Relaxed structures: WSSe

Sheets with different numbers of (0001) layers were taken from layered WSSe, stacked as in the bulk. Indices refer to the conventional cell of the ordered crystal (R3m). Each sheet stands free in vacuum, and its atoms and in-plane lattice relaxed.

A sheet of WSSe (R3m), 4 layers, relaxed in PBE+D3(BJ) (VASP):
12
Lattice="3.22 0 0 -1.61 2.7886 0 0 0 34.8119" pbc="T T F"
Se 1.61 0.93 6.472
W 0 0 8.193
S 1.61 0.93 9.733
Se 0 1.859 12.68
W 1.61 0.93 14.399
S 0 1.859 15.937
Se 0 0 18.877
W 0 1.859 20.596
S 0 0 22.134
Se 1.61 0.93 25.079
W 0 0 26.799
S 1.61 0.93 28.341
